W4B3C3 (C2/m)

W4B3C3 was built from Cr2B3 (Cmcm) by replacing Cr by W, then making a 2 + 2 superlattice of B and C (001) planes.

How was it computed?
Our DFT code relaxed the cell in r2SCAN, with our DFT code's soft PAW datasets, plane waves to 500 eV, Gaussian smearing of 0.1 eV. A copy was also relaxed with the hybrid HSE06 (our DFT code).

Computing times, on virtual CPUs of a shared AMD EPYC server
Method | k-points | One run
r2SCAN (our DFT code) | 10×6×10 | 2.5 min on 2 CPUs
r2SCAN (VASP) | 10×6×10 | not given
HSE06 (our DFT code) | 10×6×10 | 97 s on 16 CPUs
One run is the wall time to compute the 20-atom cell from scratch, at fixed geometry with those k-points, plus any analysis of its bands, orbitals and charges, which differs between methods.

An atom moved by 1.0 Å as the cell relaxed, so its bonds may not be those that it was built with. The formation energy's elemental references include diamond-cubic C. HSE06 tends to make a metal's bands too wide and its moments too large, so a GGA is often nearer to measurement. The density of states is a broadened average over interpolated bands, and can be 20% or more from the value at the Fermi level itself.

Where are the atoms?
The crystal is monoclinic (C2/m). Its primitive cell in extended XYZ format, in Å:
20
Lattice="-0.4934 2.9153 0 0.2142 0.0363 6.742 10.112 0.2121 0.3357" pbc="T T T"
C 1.733 1.793 1.814
C 7.993 1.353 1.893
C 0.415 1.57 1.237
C 9.31 1.576 2.47
C 5.56 0.941 1.015
C 4.165 2.204 2.692
B 2.322 1.892 4.723
B 7.618 1.289 5.726
B 0.484 1.581 4.506
B 9.456 1.6 5.942
B 6.693 1.133 4.333
B 3.247 2.049 6.116
W 8.024 2.857 0.376
W 8.547 2.946 4.259
W 1.702 0.288 3.331
W 1.393 0.236 6.189
W 3.505 0.593 1.235
W 4.293 0.727 4.241
W 6.22 2.552 2.471
W 5.646 2.455 6.208

What does the calculation predict?
Property | r2SCAN | HSE06
Formation energy (eV/atom) | 0.293 | 0.333
Volume per atom (Å³) | 9.96 | 9.83
Density of states within 0.4 eV of E_F (states/eV per atom) | 0.31 | 0.24

It has no band gap in r2SCAN, and the states at the Fermi level are mainly W d. It has none in HSE06 either.

What is known of its stability?
At 0 K, the machine-learned potential PET-OMat-S finds no imaginary vibration in a supercell of 40 atoms. In r2SCAN it is unstable against its elements.